Relaxed structures: LiAg3

One point defect at a time was put into LiAg3: Li vacancy; Ag vacancy. The perfect cell has 24 atoms. Its lattice was held, and the atoms relaxed.

LiAg3 (P63/mmc), relaxed in PBEsol (VASP):
{"group": "P6_3/mmc", "cell": {"a": 5.642, "c": 4.64}, "sites": [["Ag", "6h", 0.1679, 0.3358, 0.75], ["Li", "2c", "1/3", "2/3", 0.25]]}

A neutral Li vacancy in LiAg3 (P63/mmc), 24-atom cell, relaxed in PBEsol (VASP):
{"group": "R32", "cell": {"a": 9.773, "c": 13.92}, "sites": [["Ag", "9d", 0, 0.4988, 0], ["Ag", "9e", 0, 0.834, 0.5], ["Ag", "18f", 0.0007, 0.8357, 0.8344], ["Ag", "18f", 0.0018, 0.4996, 0.6664], ["Li", "6c", 0, 0, 0.3325], ["Li", "9e", 0, 0.3324, 0.5]]}

A neutral Ag vacancy in LiAg3 (P63/mmc), 24-atom cell, relaxed in PBEsol (VASP):
23
Lattice="2.8212 -4.8864 -4.6399 -5.6423 0 -4.6399 2.8212 4.8864 -4.6399" pbc="T T T"
Ag -1.411 0.815 -10.46
Ag -0.008 -1.636 -10.443
Ag 1.417 0.815 -10.449
Li -0.055 -3.253 -8.106
Ag -1.429 -0.815 -8.117
Ag 1.424 -0.821 -8.115
Ag 4.239 -0.803 -8.12
Li -2.821 1.623 -8.12
Ag 0.01 1.647 -8.133
Li 2.876 1.633 -8.134
Ag -1.418 4.083 -8.12
Ag 1.404 -4.071 -5.791
Li -2.825 -1.655 -5.842
Li 2.825 -1.655 -5.758
Ag 0 -1.643 -5.8
Ag -4.231 0.815 -5.78
Ag -1.428 0.822 -5.794
Ag 1.428 0.822 -5.806
Li 0 3.261 -5.8
Ag 2.829 3.25 -5.797
Ag -1.424 -0.821 -3.485
Ag 1.429 -0.815 -3.483
Ag -0.01 1.647 -3.467
